Relaxed structures: InGaAl2O6

One point defect at a time was put into InGaAl2O6: O vacancy (site 2 of 2); Al-on-Ga antisite. The perfect cell has 40 atoms. Its lattice was held, and the atoms relaxed.

A neutral O vacancy (site 2 of 2) in InGaAl2O6 (R3), 40-atom cell, relaxed in PBEsol (VASP):
39
Lattice="-5.0348 2.9068 -4.475 5.0348 2.9068 -4.475 0 -5.8137 -4.475" pbc="T T T"
Al -0.006 0.011 -12.057
In -2.513 -1.448 -9.691
In 2.541 -1.435 -9.646
In -0.01 2.924 -9.65
O 0.6 -1.672 -8.931
O -1.677 0.296 -8.941
O 1.071 1.299 -8.909
Ga -0.002 -0.056 -8.053
Al 0.078 -3.066 -7.684
Al -2.514 1.473 -7.595
Al 2.544 1.479 -7.555
O 1.718 -2.934 -6.791
O 4.21 -1.396 -6.769
O 1.774 -0.028 -6.817
O -0.843 1.566 -6.785
O -0.87 4.357 -6.754
O -3.31 -2.905 -6.736
O -3.386 -0.022 -6.748
O 1.692 2.976 -6.738
Al 2.533 -1.444 -5.895
Al 0.011 2.911 -5.908
Al -2.638 -1.435 -5.793
In -0.114 -0.146 -5.439
O 0.585 -4.512 -4.462
O -1.648 -2.555 -4.536
O 1.122 -1.588 -4.473
O 3.101 -0.161 -4.486
O 0.793 1.629 -4.534
O -4.199 1.77 -4.454
O 3.619 2.755 -4.47
O -1.978 -0.139 -4.423
O -1.415 2.807 -4.384
Ga 0.021 -2.887 -3.602
Ga 2.502 1.423 -3.646
Ga -2.52 1.471 -3.575
O -0.763 -1.467 -2.289
O 1.679 0.065 -2.284
O -0.862 1.433 -2.27
Al 0.016 0.003 -1.41

A neutral Al-on-Ga antisite in InGaAl2O6 (R3), 40-atom cell, relaxed in PBEsol (VASP):
{"group": "R3", "cell": {"a": 10.07, "c": 13.425}, "sites": [["Al", "3a", 0, 0, 0.1053], ["Al", "3a", 0, 0, 0.5979], ["Al", "3a", 0, 0, 0.8986], ["Al", "9b", 0.0005, 0.5009, 0.1052], ["Al", "9b", 0.1678, 0.3358, 0.2318], ["Ga", "9b", 0.0002, 0.5005, 0.6009], ["In", "3a", 0, 0, 0.3847], ["In", "9b", 0.0024, 0.5, 0.3861], ["O", "9b", 0.0018, 0.3293, 0.8368], ["O", "9b", 0.0019, 0.8293, 0.8376], ["O", "9b", 0.0052, 0.8439, 0.5054], ["O", "9b", 0.0159, 0.1485, 0.9994], ["O", "9b", 0.0168, 0.6485, 0.0002], ["O", "9b", 0.0187, 0.2031, 0.3327], ["O", "9b", 0.169, 0.6718, 0.8374], ["O", "9b", 0.1784, 0.0341, 0.6643]]}
